Relaxed structures: ScRhCoSi2

Films of ScRhCoSi2 with (100) faces were cut to different thicknesses. Each has the bulk's composition, and bare surfaces. The in-plane lattice was held at the bulk's, and all atoms relaxed.

The (100) surface of ScRhCoSi2 (I-4m2), 3.8 Å film, relaxed in r2SCAN (VASP):
10
Lattice="3.861 0 0 0 9.7102 0 0 0 14.9219" pbc="T T F"
Si 1.93 8.717 5.887
Rh 0 7.439 6.007
Si 1.93 1.389 6.764
Sc 1.93 4.377 7.042
Co 0 2.353 7.264
Co 1.93 7.208 7.658
Sc 0 9.232 7.88
Si 0 6.244 8.158
Rh 1.93 2.584 8.915
Si 0 3.862 9.034

The (100) surface of ScRhCoSi2 (I-4m2), 3.8 Å film, relaxed in PBEsol (VASP):
10
Lattice="3.8377 0 0 0 9.6994 0 0 0 14.9219" pbc="T T F"
Si 1.919 8.684 5.913
Rh 0 7.397 6.072
Si 1.919 1.377 6.708
Sc 1.919 4.419 7.055
Co 0 2.372 7.196
Co 1.919 7.222 7.726
Sc 0 9.269 7.867
Si 0 6.227 8.214
Rh 1.919 2.547 8.85
Si 0 3.834 9.009

The (100) surface of ScRhCoSi2 (I-4m2), 5.8 Å film, relaxed in r2SCAN (VASP):
15
Lattice="3.861 0 0 0 9.7102 0 0 0 16.8439" pbc="T T F"
Si 1.93 1.251 6.352
Rh 0 7.289 6.516
Si 1.93 8.543 6.478
Co 0 2.378 6.583
Sc 1.93 4.834 6.728
Sc 0 0.038 8.422
Rh 1.93 2.38 8.422
Si 0 3.653 8.422
Si 0 6.046 8.422
Co 1.93 7.267 8.422
Sc 1.93 4.834 10.116
Co 0 2.378 10.26
Rh 0 7.289 10.328
Si 1.93 8.543 10.366
Si 1.93 1.251 10.491

The (100) surface of ScRhCoSi2 (I-4m2), 5.8 Å film, relaxed in PBEsol (VASP):
15
Lattice="3.8377 0 0 0 9.6994 0 0 0 16.8439" pbc="T T F"
Si 1.919 1.251 6.35
Rh 0 7.275 6.518
Si 1.919 8.54 6.492
Co 0 2.384 6.588
Sc 1.919 4.824 6.74
Sc 0 0.036 8.422
Rh 1.919 2.369 8.422
Si 0 3.654 8.422
Si 0 6.034 8.422
Co 1.919 7.257 8.422
Sc 1.919 4.824 10.104
Co 0 2.384 10.256
Rh 0 7.275 10.325
Si 1.919 8.54 10.352
Si 1.919 1.251 10.494

The (100) surface of ScRhCoSi2 (I-4m2), 7.7 Å film, relaxed in r2SCAN (VASP):
20
Lattice="3.861 0 0 0 9.7102 0 0 0 18.7658" pbc="T T F"
Si 1.93 1.41 6.391
Rh 0 7.36 6.371
Si 1.93 8.619 6.357
Sc 1.93 4.501 6.73
Co 0 2.431 6.766
Si 0 6.011 8.226
Co 1.93 7.26 8.227
Sc 0 0.058 8.269
Rh 1.93 2.393 8.597
Si 0 3.652 8.647
Si 1.93 8.508 10.119
Rh 0 7.248 10.169
Si 1.93 1.155 10.54
Co 0 2.404 10.539
Sc 1.93 4.913 10.497
Co 1.93 7.286 12
Sc 0 9.356 12.036
Rh 1.93 2.505 12.394
Si 0 3.764 12.408
Si 0 6.265 12.375

The (100) surface of ScRhCoSi2 (I-4m2), 7.7 Å film, relaxed in PBEsol (VASP):
20
Lattice="3.8377 0 0 0 9.6994 0 0 0 18.7658" pbc="T T F"
Si 1.919 1.381 6.402
Rh 0 7.331 6.401
Si 1.919 8.596 6.389
Co 0 2.434 6.753
Sc 1.919 4.565 6.773
Sc 0 0.052 8.281
Si 0 6.001 8.262
Co 1.919 7.242 8.257
Rh 1.919 2.389 8.572
Si 0 3.656 8.64
Si 1.919 8.506 10.126
Rh 0 7.239 10.194
Si 1.919 1.151 10.504
Co 0 2.393 10.509
Sc 1.919 4.902 10.485
Co 1.919 7.283 12.013
Sc 0 9.414 11.993
Rh 1.919 2.482 12.364
Si 0 3.746 12.377
Si 0 6.23 12.364
